Computed properties of KScSeS (C2/m)

KScSeS was derived from KScS2 (R-3m) by replacing 50% of the S by Te in an ordered pattern, then replacing Te by Se.

Method
We optimised the atoms and lattice with plane-wave r2SCAN in VASP, keeping the symmetry. We then ran the hybrid HSE06 (VASP) on the result. For comparison we relaxed it with PBEsol (VASP).

Computing times, on virtual CPUs of a shared Intel Xeon server
Method | k-points | One run
r2SCAN (VASP) | 7×4×7 | 4 min on 2 CPUs
PBEsol (VASP) | 7×4×7 | 3.4 min on 1 CPU
DD-PBE0 (VASP) | 4×2×4 | 5.2 min on 12 CPUs
HSE06 (VASP) | 4×2×4 | 6.5 min on 12 CPUs
One run is the wall time to compute the 8-atom cell from scratch, at fixed geometry with those k-points, plus any analysis of its bands, orbitals and charges, which differs between methods. One run of DD-PBE0 (VASP) leaves out the run for its permittivity.

The formation energy's elemental references include the S8 molecule.

Structure
The crystal is monoclinic (C2/m). Its primitive cell in JSON:
{"lattice_angstrom": [[0.0, -3.9142, 0.0], [-0.4088, 0.0, -6.7607], [7.462, 1.9571, 0.6622]], "species": ["Se", "Se", "S", "S", "K", "K", "Sc", "Sc"], "fractional": [[0.3526, 0.1171, 0.7052], [0.1474, 0.3829, 0.2948], [0.8423, 0.6133, 0.6846], [0.6577, 0.8867, 0.3154], [0.004, 0.9859, 0.0081], [0.496, 0.5141, 0.9919], [0.75, 0.25, 0.5], [0.25, 0.75, 0.5]]}

Properties
Property | Method and value
Band gap (eV) | r2SCAN gives 1.87, HSE06 gives 2.49, PBEsol gives 1.34
Formation energy (eV/atom) | r2SCAN gives −1.956, PBEsol gives −1.707
Volume per atom (Å³) | r2SCAN gives 24.55, PBEsol gives 23.77
Bulk modulus (GPa) | r2SCAN gives 49, PBEsol gives 48

In r2SCAN the gap is indirect; the valence edge is mainly Se p and S p; the conduction edge is mainly Sc d.

Stability
At 0 K, PBEsol finds no imaginary vibration at the zone centre.